Relaxed structures: LiZn

In LiZn, every Li atom was replaced by Sc or Cd. Each began in the structure of LiZn, and the atoms and the lattice relaxed within its symmetry.

ScZn (Fd-3m), unstable to distortion according to a learned potential, relaxed in PBEsol (our DFT code):
{"group": "Fd-3m", "origin": 2, "cell": {"a": 6.596}, "sites": [["Sc", "8a", 0.125, 0.125, 0.125], ["Zn", "8b", 0.125, 0.125, 0.625]]}

ScZn (Fd-3m), unstable to distortion according to a learned potential, relaxed in LDA (VASP):
{"group": "Fd-3m", "origin": 2, "cell": {"a": 6.494}, "sites": [["Sc", "8a", 0.125, 0.125, 0.125], ["Zn", "8b", 0.125, 0.125, 0.625]]}

CdZn (Fd-3m), unstable to distortion according to a learned potential, relaxed in LDA (VASP):
{"group": "Fd-3m", "origin": 2, "cell": {"a": 6.52}, "sites": [["Cd", "8a", 0.125, 0.125, 0.125], ["Zn", "8b", 0.125, 0.125, 0.625]]}

CdZn (Fd-3m), unstable to distortion according to a learned potential, relaxed in PBE (SIESTA):
{"group": "Fd-3m", "origin": 2, "cell": {"a": 6.713}, "sites": [["Cd", "8a", 0.125, 0.125, 0.125], ["Zn", "8b", 0.125, 0.125, 0.625]]}

ScZn (Fd-3m), held on the lattice of LiZn, relaxed in PBEsol (our DFT code):
{"group": "Fd-3m", "origin": 2, "cell": {"a": 6.059}, "sites": [["Sc", "8a", 0.125, 0.125, 0.125], ["Zn", "8b", 0.125, 0.125, 0.625]]}

ScZn (Fd-3m), held on the lattice of LiZn, relaxed in LDA (VASP):
{"group": "Fd-3m", "origin": 2, "cell": {"a": 5.961}, "sites": [["Sc", "8a", 0.125, 0.125, 0.125], ["Zn", "8b", 0.125, 0.125, 0.625]]}
